Relaxed structures: MoSeS

Biaxial strain was applied to MoSeS in the (0001) plane. Positive strain is tensile. Indices refer to the conventional cell of the ordered crystal (P-3m1). The atoms and the rest of the lattice relaxed, so that the only stress is the imposed one.

MoSeS (P-3m1), -1.6% biaxial strain in the (0001) plane, relaxed in r2SCAN+D3(BJ) (VASP):
{"group": "P-3m1", "cell": {"a": 3.181, "c": 25.513}, "sites": [["Mo", "2d", "1/3", "2/3", 0.1206], ["Mo", "2d", "1/3", "2/3", 0.6295], ["S", "2d", "1/3", "2/3", 0.8186], ["S", "2d", "1/3", "2/3", 0.9402], ["Se", "2d", "1/3", "2/3", 0.3038], ["Se", "2d", "1/3", "2/3", 0.4372]]}

MoSeS (P-3m1), -1.6% biaxial strain in the (0001) plane, relaxed in rev-vdW-DF2 (VASP):
{"group": "P-3m1", "cell": {"a": 3.181, "c": 25.548}, "sites": [["Mo", "2d", "1/3", "2/3", 0.1205], ["Mo", "2d", "1/3", "2/3", 0.6297], ["S", "2d", "1/3", "2/3", 0.8183], ["S", "2d", "1/3", "2/3", 0.9408], ["Se", "2d", "1/3", "2/3", 0.3029], ["Se", "2d", "1/3", "2/3", 0.4378]]}

MoSeS (P-3m1), -0.8% biaxial strain in the (0001) plane, relaxed in r2SCAN+D3(BJ) (VASP):
{"group": "P-3m1", "cell": {"a": 3.207, "c": 25.428}, "sites": [["Mo", "2d", "1/3", "2/3", 0.1206], ["Mo", "2d", "1/3", "2/3", 0.6295], ["S", "2d", "1/3", "2/3", 0.8187], ["S", "2d", "1/3", "2/3", 0.94], ["Se", "2d", "1/3", "2/3", 0.304], ["Se", "2d", "1/3", "2/3", 0.437]]}

MoSeS (P-3m1), -0.8% biaxial strain in the (0001) plane, relaxed in rev-vdW-DF2 (VASP):
{"group": "P-3m1", "cell": {"a": 3.206, "c": 25.455}, "sites": [["Mo", "2d", "1/3", "2/3", 0.1205], ["Mo", "2d", "1/3", "2/3", 0.6296], ["S", "2d", "1/3", "2/3", 0.8183], ["S", "2d", "1/3", "2/3", 0.9406], ["Se", "2d", "1/3", "2/3", 0.3031], ["Se", "2d", "1/3", "2/3", 0.4377]]}

MoSeS (P-3m1), +0.8% biaxial strain in the (0001) plane, relaxed in r2SCAN+D3(BJ) (VASP):
{"group": "P-3m1", "cell": {"a": 3.259, "c": 25.259}, "sites": [["Mo", "2d", "1/3", "2/3", 0.1207], ["Mo", "2d", "1/3", "2/3", 0.6294], ["S", "2d", "1/3", "2/3", 0.8188], ["S", "2d", "1/3", "2/3", 0.9397], ["Se", "2d", "1/3", "2/3", 0.3044], ["Se", "2d", "1/3", "2/3", 0.4369]]}

MoSeS (P-3m1), +0.8% biaxial strain in the (0001) plane, relaxed in rev-vdW-DF2 (VASP):
{"group": "P-3m1", "cell": {"a": 3.258, "c": 25.277}, "sites": [["Mo", "2d", "1/3", "2/3", 0.1206], ["Mo", "2d", "1/3", "2/3", 0.6295], ["S", "2d", "1/3", "2/3", 0.8184], ["S", "2d", "1/3", "2/3", 0.9403], ["Se", "2d", "1/3", "2/3", 0.3035], ["Se", "2d", "1/3", "2/3", 0.4375]]}

MoSeS (P-3m1), +1.6% biaxial strain in the (0001) plane, relaxed in r2SCAN+D3(BJ) (VASP):
{"group": "P-3m1", "cell": {"a": 3.285, "c": 25.181}, "sites": [["Mo", "2d", "1/3", "2/3", 0.1208], ["Mo", "2d", "1/3", "2/3", 0.6293], ["S", "2d", "1/3", "2/3", 0.8189], ["S", "2d", "1/3", "2/3", 0.9395], ["Se", "2d", "1/3", "2/3", 0.3046], ["Se", "2d", "1/3", "2/3", 0.4367]]}

MoSeS (P-3m1), +1.6% biaxial strain in the (0001) plane, relaxed in rev-vdW-DF2 (VASP):
{"group": "P-3m1", "cell": {"a": 3.284, "c": 25.186}, "sites": [["Mo", "2d", "1/3", "2/3", 0.1206], ["Mo", "2d", "1/3", "2/3", 0.6295], ["S", "2d", "1/3", "2/3", 0.8185], ["S", "2d", "1/3", "2/3", 0.9402], ["Se", "2d", "1/3", "2/3", 0.3037], ["Se", "2d", "1/3", "2/3", 0.4374]]}

MoSeS (P-3m1), +1.6% biaxial strain in the (0001) plane, other dimensions held, relaxed in r2SCAN+D3(BJ) (VASP):
{"group": "P-3m1", "cell": {"a": 3.285, "c": 25.342}, "sites": [["Mo", "2d", "1/3", "2/3", 0.1208], ["Mo", "2d", "1/3", "2/3", 0.6293], ["S", "2d", "1/3", "2/3", 0.8192], ["S", "2d", "1/3", "2/3", 0.9392], ["Se", "2d", "1/3", "2/3", 0.305], ["Se", "2d", "1/3", "2/3", 0.4364]]}

MoSeS (P-3m1), +1.6% biaxial strain in the (0001) plane, other dimensions held, relaxed in rev-vdW-DF2 (VASP):
{"group": "P-3m1", "cell": {"a": 3.284, "c": 25.365}, "sites": [["Mo", "2d", "1/3", "2/3", 0.1207], ["Mo", "2d", "1/3", "2/3", 0.6294], ["S", "2d", "1/3", "2/3", 0.8188], ["S", "2d", "1/3", "2/3", 0.9397], ["Se", "2d", "1/3", "2/3", 0.3042], ["Se", "2d", "1/3", "2/3", 0.437]]}
